Ti2PtAl (P3m1)

Ti2PtAl was built from Ti2CuAl (P3m1; itself made from Ti by substitution) by replacing Cu by Pt.

r2SCAN: meta-GGA DFT (our DFT code), gave the structure
PBEsol: plane-wave DFT (our DFT code), relaxed for itself

Computing times, on virtual CPUs of a shared Intel Xeon (Granite Rapids) server
Method | k-points | One run
r2SCAN (our DFT code) | 15×15×4 | 54 s on 1 CPU
r2SCAN (VASP) | 15×15×4 | not given
PBEsol (our DFT code) | 15×15×4 | 39 s on 1 CPU
r2SCAN+SOC (our DFT code) | 15×15×4 | 2.6 min on 2 CPUs
One run is the wall time to compute the 4-atom cell from scratch, at fixed geometry with those k-points, plus any analysis of its bands, orbitals and charges, which differs between methods.

The plasma energy is the unscreened one, from the bands' slopes on the Fermi surface, which was sampled on a fine grid of its own, and not on the k-mesh. It is not the plasmon's energy, which is shifted by transitions between bands. Among metals that have been measured, Drude fits to optical data mostly come within 10% of such values for simple and noble metals. They are up to about 40% lower for transition metals and their compounds, and lower still for strongly correlated ones. The mean over directions is a root mean square, and can be far from the value in any one direction: here the values in the basal plane and along c differ by a factor of up to 2.5. Spin-orbit coupling can matter with Pt: in tests on metals with 5d elements, it lowered the plasma energy by 5% typically and 17% at most. The product ρλ of resistivity and mean free path follows from the Fermi surface alone, which was sampled on a fine grid of its own, and not on the k-mesh. It assumes one mean free path λ for all electrons, and gives neither ρ nor λ by itself. The smaller it is, the less resistivity a thin film's or wire's surfaces add. As a guide to real films it is rough: among metals that have been measured, fits to resistivity against thickness match it for some, and are larger for most, at times tenfold. The mean over directions is a harmonic one, and can be far from the value in any one direction: here the values in the basal plane and along c differ by a factor of up to 5.6. Spin-orbit coupling can matter with Pt: in tests on W and Pt, it raised ρλ by 10 to 25%.

The crystal is trigonal, P3m1 (No. 156), with a = 2.913 Å, c = 8.724 Å. Its sites are Al 1b (1/3, 2/3, 0.138); Ti 1b (1/3, 2/3, 0.619), 1c (2/3, 1/3, 0.875); Pt 1c (2/3, 1/3, 0.368).

Method | Formation energy (eV/atom) | Volume per atom (Å³) | Drude plasma energy (mean over directions), in eV | Resistivity times mean free path, ρλ (mean over directions), in 10⁻¹⁶ Ω m²
r2SCAN | −0.477 | 16.03 | 3.63 | 14.3
PBEsol | −0.453 | 15.73 | 3.58 | 13.8

It has no band gap in r2SCAN, and the states at the Fermi level are mainly Ti d.

At 0 K, the machine-learned potential PET-MAD-S 1.6 finds no imaginary vibration in a supercell of 64 atoms.